Relaxed structures: Ga3PAsSb

Films of Ga3PAsSb with (010) faces were cut to different thicknesses. Each has the bulk's composition, and bare surfaces. Indices refer to the conventional cell of the ordered crystal (Cm). The in-plane lattice was held at the bulk's, and all atoms relaxed.

Ga3PAsSb (Cm), relaxed in PBE (VASP):
{"group": "Cm", "cell": {"a": 13.636, "b": 4.115, "c": 5.815, "beta": 115.22}, "sites": [["As", "2a", 0.1689, 0, 0.9195], ["Ga", "2a", 0.18, 0.5, 0.6861], ["Ga", "2a", 0.325, 0, 0.3475], ["Ga", "2a", 0.4949, 0.5, 0.9654], ["P", "2a", 0.3315, 0.5, 0.5807], ["Sb", "2a", 0.4997, 0, 0.2508]]}

The (010) surface of Ga3PAsSb (Cm), 4.1 Å film, relaxed in PBE (VASP):
12
Lattice="12.3361 0.0002 0 -0.0022 5.8154 0 0 0 15.0577" pbc="T T F"
Sb 12.311 1.683 5.976
As 4.169 1.668 6.297
P 8.189 1.671 6.487
Ga 2.127 2.752 7.148
Ga 10.173 2.709 7.214
Ga 6.202 2.602 7.362
Ga 0.033 5.51 7.696
Ga 4.003 5.616 7.844
Ga 8.294 5.66 7.91
P 2.02 4.579 8.571
As 10.336 4.575 8.761
Sb 6.142 4.591 9.081

The (010) surface of Ga3PAsSb (Cm), 6.2 Å film, relaxed in PBE (VASP):
18
Lattice="12.3361 0.0002 0 -0.0022 5.8154 0 0 0 17.1155" pbc="T T F"
Sb 0.009 1.415 6.132
As 4.09 1.431 6.284
P 8.235 1.445 6.38
Ga 6.213 2.541 6.863
Ga 10.143 2.717 6.893
Ga 2.148 2.809 6.916
Ga 0.06 0.128 8.558
Ga 3.955 0.299 8.558
Ga 8.318 0.382 8.558
P 2.073 4.565 8.558
Sb 6.165 4.59 8.558
As 10.257 4.574 8.558
Ga 10.143 2.717 10.222
Ga 2.148 2.809 10.199
Ga 6.213 2.541 10.252
P 8.235 1.445 10.736
As 4.09 1.431 10.832
Sb 0.009 1.415 10.984

The (010) surface of Ga3PAsSb (Cm), 8.2 Å film, relaxed in PBE (VASP):
24
Lattice="12.3361 0.0002 0 -0.0022 5.8154 0 0 0 19.1732" pbc="T T F"
Sb 0.009 1.451 6.066
As 4.097 1.418 6.28
P 8.228 1.419 6.401
Ga 6.212 2.495 6.952
Ga 2.155 2.737 7.027
Ga 10.136 2.657 6.984
Ga 0.052 5.81 8.354
Ga 3.972 0.188 8.462
Ga 8.31 0.284 8.505
P 2.076 4.512 8.605
Sb 6.172 4.502 8.636
As 10.25 4.512 8.603
Sb 0.005 1.594 10.537
As 4.083 1.604 10.57
P 8.245 1.604 10.568
Ga 10.139 3.096 10.711
Ga 2.141 3.192 10.668
Ga 6.221 2.903 10.819
Ga 8.322 5.645 12.147
Ga 0.043 5.403 12.221
Ga 3.967 5.565 12.189
P 2.059 4.326 12.772
As 10.264 4.326 12.893
Sb 6.176 4.359 13.107
